Relaxed structures: ScVS2Se2

In ScVS2Se2, one S atom in 8 (next to 3 V) was replaced by N, As or Br. All runs used one cell of 24 atoms, in which the atoms and the lattice relaxed.

N substituting for S (next to 3 V) in ScVS2Se2 (P3m1), 1 in 8, spin-polarized, relaxed in PBE+D3(BJ):
{"group": "P3m1", "cell": {"a": 6.651, "c": 12.36}, "sites": [["N", "1a", 0, 0, 0.2803], ["S", "1c", "2/3", "1/3", 0.8942], ["S", "3d", 0.0005, 0.5003, 0.3658], ["S", "3d", 0.1665, 0.333, 0.8951], ["Sc", "1a", 0, 0, 0.7743], ["Sc", "3d", 0.5002, 0.0003, 0.7741], ["Se", "1a", 0, 0, 0.1163], ["Se", "1c", "2/3", "1/3", 0.6091], ["Se", "3d", 0.0018, 0.5009, 0.124], ["Se", "3d", 0.166, 0.332, 0.6091], ["V", "1c", "2/3", "1/3", 0.2549], ["V", "3d", 0.168, 0.3359, 0.2555]]}

As substituting for S (next to 3 V) in ScVS2Se2 (P3m1), 1 in 8, relaxed in PBE+D3(BJ):
{"group": "P3m1", "cell": {"a": 6.747, "c": 12.269}, "sites": [["As", "1a", 0, 0, 0.3527], ["S", "1c", "2/3", "1/3", 0.8866], ["S", "3d", 0.1675, 0.335, 0.8883], ["S", "3d", 0.5016, 0.0032, 0.3667], ["Sc", "1a", 0, 0, 0.7713], ["Sc", "3d", 0.5, 0, 0.7675], ["Se", "1a", 0, 0, 0.1515], ["Se", "1c", "2/3", "1/3", 0.6026], ["Se", "3d", 0.1635, 0.327, 0.6025], ["Se", "3d", 0.5, 0, 0.1165], ["V", "1c", "2/3", "1/3", 0.2505], ["V", "3d", 0.1877, 0.3753, 0.2534]]}

Br substituting for S (next to 3 V) in ScVS2Se2 (P3m1), 1 in 8, spin-polarized, relaxed in PBE+D3(BJ):
{"group": "P3m1", "cell": {"a": 6.675, "c": 12.635}, "sites": [["Br", "1a", 0, 0, 0.378], ["S", "1c", "2/3", "1/3", 0.8892], ["S", "3d", 0.1659, 0.3318, 0.8885], ["S", "3d", 0.5006, 0.0012, 0.3575], ["Sc", "1a", 0, 0, 0.7704], ["Sc", "3d", 0.5, 0, 0.7723], ["Se", "1a", 0, 0, 0.1267], ["Se", "1c", "2/3", "1/3", 0.6086], ["Se", "3d", 0.0023, 0.5011, 0.1181], ["Se", "3d", 0.1695, 0.3389, 0.6091], ["V", "1c", "2/3", "1/3", 0.2466], ["V", "3d", 0.172, 0.3441, 0.2481]]}
